Relaxed structures: HfZr3C2S2

In HfZr3C2S2, one S atom in 8 (next to 3 Hf and 3 Zr) was replaced by Se or Br. All runs used one cell of 32 atoms, in which the atoms and the lattice relaxed.

HfZr3C2S2 (P3m1), relaxed in r2SCAN (VASP):
{"group": "P3m1", "cell": {"a": 3.414, "c": 12.152}, "sites": [["C", "1b", "1/3", "2/3", 0.0952], ["C", "1b", "1/3", "2/3", 0.6011], ["Hf", "1a", 0, 0, 0.0004], ["S", "1a", 0, 0, 0.3494], ["S", "1c", "2/3", "1/3", 0.8539], ["Zr", "1a", 0, 0, 0.7014], ["Zr", "1c", "2/3", "1/3", 0.1993], ["Zr", "1c", "2/3", "1/3", 0.5001]]}

HfZr3C2S2 (P3m1), relaxed in PBEsol (GPAW):
{"group": "P3m1", "cell": {"a": 3.375, "c": 12.062}, "sites": [["C", "1c", "2/3", "1/3", 0.3993], ["C", "1c", "2/3", "1/3", 0.9029], ["Hf", "1a", 0, 0, 0.0007], ["S", "1a", 0, 0, 0.6504], ["S", "1b", "1/3", "2/3", 0.1475], ["Zr", "1a", 0, 0, 0.2981], ["Zr", "1b", "1/3", "2/3", 0.501], ["Zr", "1b", "1/3", "2/3", 0.7994]]}

HfZr3C2S2 (P3m1), relaxed in BEEF-vdW (VASP):
{"group": "P3m1", "cell": {"a": 3.416, "c": 12.205}, "sites": [["C", "1c", "2/3", "1/3", 0.3991], ["C", "1c", "2/3", "1/3", 0.9042], ["Hf", "1a", 0, 0, 0.9996], ["S", "1a", 0, 0, 0.6505], ["S", "1b", "1/3", "2/3", 0.1466], ["Zr", "1a", 0, 0, 0.2988], ["Zr", "1b", "1/3", "2/3", 0.4999], ["Zr", "1b", "1/3", "2/3", 0.8005]]}

Se substituting for S (next to 3 Hf and 3 Zr) in HfZr3C2S2 (P3m1), 1 in 8, relaxed in r2SCAN (VASP):
{"group": "P3m1", "cell": {"a": 6.843, "c": 12.203}, "sites": [["C", "1c", "2/3", "1/3", 0.4015], ["C", "1c", "2/3", "1/3", 0.9021], ["C", "3d", 0.1668, 0.3335, 0.9038], ["C", "3d", 0.1668, 0.3336, 0.3999], ["Hf", "1b", "1/3", "2/3", 0.9989], ["Hf", "3d", 0.3374, 0.1687, 0.9971], ["S", "1b", "1/3", "2/3", 0.6506], ["S", "3d", 0.3331, 0.1665, 0.6506], ["S", "3d", 0.5005, 0.001, 0.1459], ["Se", "1a", 0, 0, 0.1469], ["Zr", "1a", 0, 0, 0.5002], ["Zr", "1a", 0, 0, 0.8005], ["Zr", "1b", "1/3", "2/3", 0.2992], ["Zr", "3d", 0.0006, 0.5003, 0.5008], ["Zr", "3d", 0.0007, 0.5003, 0.7998], ["Zr", "3d", 0.3372, 0.1686, 0.3011]]}

Se substituting for S (next to 3 Hf and 3 Zr) in HfZr3C2S2 (P3m1), 1 in 8, relaxed in PBEsol (GPAW):
{"group": "P3m1", "cell": {"a": 6.763, "c": 12.115}, "sites": [["C", "1c", "2/3", "1/3", 0.4021], ["C", "1c", "2/3", "1/3", 0.9001], ["C", "3d", 0.1668, 0.3336, 0.902], ["C", "3d", 0.1668, 0.3336, 0.4002], ["Hf", "1b", "1/3", "2/3", 0], ["Hf", "3d", 0.3375, 0.1688, 0.998], ["S", "1b", "1/3", "2/3", 0.6504], ["S", "3d", 0.333, 0.1665, 0.6504], ["S", "3d", 0.5005, 0.0011, 0.1474], ["Se", "1a", 0, 0, 0.148], ["Zr", "1a", 0, 0, 0.5013], ["Zr", "1a", 0, 0, 0.7991], ["Zr", "1b", "1/3", "2/3", 0.2987], ["Zr", "3d", 0.0007, 0.5004, 0.5019], ["Zr", "3d", 0.0008, 0.5004, 0.7984], ["Zr", "3d", 0.3374, 0.1687, 0.3007]]}

Se substituting for S (next to 3 Hf and 3 Zr) in HfZr3C2S2 (P3m1), 1 in 8, relaxed in BEEF-vdW (VASP):
{"group": "P3m1", "cell": {"a": 6.848, "c": 12.256}, "sites": [["C", "1c", "2/3", "1/3", 0.4019], ["C", "1c", "2/3", "1/3", 0.9013], ["C", "3d", 0.1668, 0.3335, 0.9032], ["C", "3d", 0.1668, 0.3336, 0.4], ["Hf", "1b", "1/3", "2/3", 0.9989], ["Hf", "3d", 0.3376, 0.1688, 0.997], ["S", "1b", "1/3", "2/3", 0.6505], ["S", "3d", 0.333, 0.1665, 0.6505], ["S", "3d", 0.5005, 0.001, 0.1463], ["Se", "1a", 0, 0, 0.1474], ["Zr", "1a", 0, 0, 0.5002], ["Zr", "1a", 0, 0, 0.8003], ["Zr", "1b", "1/3", "2/3", 0.2995], ["Zr", "3d", 0.0007, 0.5004, 0.5009], ["Zr", "3d", 0.0008, 0.5004, 0.7996], ["Zr", "3d", 0.3374, 0.1687, 0.3014]]}

Br substituting for S (next to 3 Hf and 3 Zr) in HfZr3C2S2 (P3m1), 1 in 8, relaxed in r2SCAN (VASP):
{"group": "P3m1", "cell": {"a": 6.845, "c": 12.238}, "sites": [["Br", "1a", 0, 0, 0.1468], ["C", "1c", "2/3", "1/3", 0.4038], ["C", "1c", "2/3", "1/3", 0.8998], ["C", "3d", 0.1667, 0.3334, 0.9036], ["C", "3d", 0.1669, 0.3337, 0.4004], ["Hf", "1b", "1/3", "2/3", 0.9982], ["Hf", "3d", 0.3433, 0.1716, 0.9938], ["S", "1b", "1/3", "2/3", 0.6506], ["S", "3d", 0.3326, 0.1663, 0.6507], ["S", "3d", 0.5011, 0.0023, 0.1457], ["Zr", "1a", 0, 0, 0.5002], ["Zr", "1a", 0, 0, 0.8008], ["Zr", "1b", "1/3", "2/3", 0.2999], ["Zr", "3d", 0.001, 0.5005, 0.5017], ["Zr", "3d", 0.0011, 0.5006, 0.7991], ["Zr", "3d", 0.3424, 0.1712, 0.3041]]}

Br substituting for S (next to 3 Hf and 3 Zr) in HfZr3C2S2 (P3m1), 1 in 8, relaxed in PBEsol (GPAW):
{"group": "P3m1", "cell": {"a": 6.764, "c": 12.143}, "sites": [["Br", "1a", 0, 0, 0.148], ["C", "1c", "2/3", "1/3", 0.4039], ["C", "1c", "2/3", "1/3", 0.898], ["C", "3d", 0.1668, 0.3336, 0.9018], ["C", "3d", 0.1669, 0.3339, 0.4007], ["Hf", "1b", "1/3", "2/3", 0.9995], ["Hf", "3d", 0.3424, 0.1712, 0.9952], ["S", "1b", "1/3", "2/3", 0.6503], ["S", "3d", 0.3326, 0.1663, 0.6504], ["S", "3d", 0.5012, 0.0024, 0.1472], ["Zr", "1a", 0, 0, 0.5013], ["Zr", "1a", 0, 0, 0.7993], ["Zr", "1b", "1/3", "2/3", 0.2992], ["Zr", "3d", 0.0011, 0.5006, 0.5026], ["Zr", "3d", 0.0013, 0.5007, 0.7978], ["Zr", "3d", 0.3418, 0.1709, 0.3033]]}

Br substituting for S (next to 3 Hf and 3 Zr) in HfZr3C2S2 (P3m1), 1 in 8, relaxed in BEEF-vdW (VASP):
{"group": "P3m1", "cell": {"a": 6.849, "c": 12.301}, "sites": [["Br", "1a", 0, 0, 0.1472], ["C", "1c", "2/3", "1/3", 0.4044], ["C", "1c", "2/3", "1/3", 0.8988], ["C", "3d", 0.1668, 0.3335, 0.9029], ["C", "3d", 0.1669, 0.3338, 0.4006], ["Hf", "1b", "1/3", "2/3", 0.9981], ["Hf", "3d", 0.3434, 0.1717, 0.9935], ["S", "1b", "1/3", "2/3", 0.6505], ["S", "3d", 0.3325, 0.1662, 0.6506], ["S", "3d", 0.5012, 0.0023, 0.146], ["Zr", "1a", 0, 0, 0.5003], ["Zr", "1a", 0, 0, 0.8005], ["Zr", "1b", "1/3", "2/3", 0.3002], ["Zr", "3d", 0.0012, 0.5006, 0.5019], ["Zr", "3d", 0.0014, 0.5007, 0.7987], ["Zr", "3d", 0.3427, 0.1714, 0.3047]]}
